Ca3Gd4Pt4Sn13 (P4/m)

The starting structure is that of Ca7Ni4Sn13 (P4/m), with the Ca on one of its sites replaced by Gd, and Ni replaced by Pt.

VASP relaxed the atoms and the lattice in PBE+U, with PBE PAW potentials (Ca_pv, Sn_d, Gd, Pt), a 520 eV cutoff, Gaussian smearing of 0.1 eV, U = 6 eV on Gd f and 2×2×6 k-points along the computed cell's own vectors. The spins are collinear and spin–orbit coupling is left out, so no moment has an orbital part. An atom's moment is the part within a sphere round it, so the atoms' moments needn't add up to the cell's. In a test, a search of spin orders like the one below ended with antiparallel spins for three in four known antiferromagnets, and with parallel ones for seven in eight ferromagnets.

Computing times, on virtual CPUs of a shared Intel Xeon server
Method | k-points | Work | Runs | Total CPU time
PBE+U (VASP) | 2×2×6 | 1 cell of 24 atoms, relaxed | 4 | 39 h
A total includes any relaxation, mostly from another method's geometry, and further runs for band edges, spin states, other properties or references, whose cells and meshes can differ.

The PBE+U formation energy is against the pure elements, each relaxed by the same method, and has no fitted corrections. In a test on known compounds, such values lay typically 0.05 eV per atom from measured enthalpies, and over 0.18 in one case of ten. It doesn't show whether the crystal is stable against other compounds.

The crystal is tetragonal (P4/m). Its 24-atom cell in extended XYZ format, in Å:
24
Lattice="11.5521 0 0 0 11.5521 0 0 0 4.6118" pbc="T T T"
Ca 5.776 5.776 2.306
Ca 0 5.776 0
Ca 5.776 0 0
Sn 0.121 3.14 2.306
Sn 11.431 8.412 2.306
Sn 2.411 7.037 2.306
Sn 6.669 3.704 0
Sn 7.848 6.669 0
Sn 9.141 4.515 2.306
Sn 8.412 0.121 2.306
Sn 0 0 2.306
Sn 3.14 11.431 2.306
Sn 4.883 7.848 0
Sn 7.037 9.141 2.306
Sn 3.704 4.883 0
Sn 4.515 2.411 2.306
Gd 9.597 2.008 0
Gd 9.544 9.597 0
Gd 1.956 9.544 0
Gd 2.008 1.956 0
Pt 9.025 7.233 2.306
Pt 4.319 9.025 2.306
Pt 7.233 2.527 2.306
Pt 2.527 4.319 2.306

Spin moments in μB, in the same order of atoms:
PBE+U: 0.00 −0.01 −0.01 −0.02 −0.02 −0.01 −0.01 −0.01 −0.01 −0.02 −0.02 −0.02 −0.01 −0.01 −0.01 −0.01 6.94 6.94 6.94 6.94 −0.02 −0.02 −0.02 −0.02

Property | Method and value
Net spin moment of the 24-atom cell | PBE+U gives 28.83 μB
Formation energy | PBE+U gives −0.666 eV/atom
Volume | PBE+U gives 25.64 Å³ per atom

In PBE+U the state given has parallel spins, and no gap or one of under 0.1 eV. Its spins started with sizes of 7 μB on Gd. The crystal was first relaxed from a start with parallel spins, and two other patterns of signs were then tried at that geometry. The first state is the one given. The nearest other had antiparallel spins that don't cancel, with a net moment of 14.44 μB for this cell, and lay within 1 meV per atom of Gd of it, above or below. So small a difference leaves the true order open. The relaxation kept the symmetry of the atoms and their starting spins. Any distortions of under 0.02 Å were then averaged out.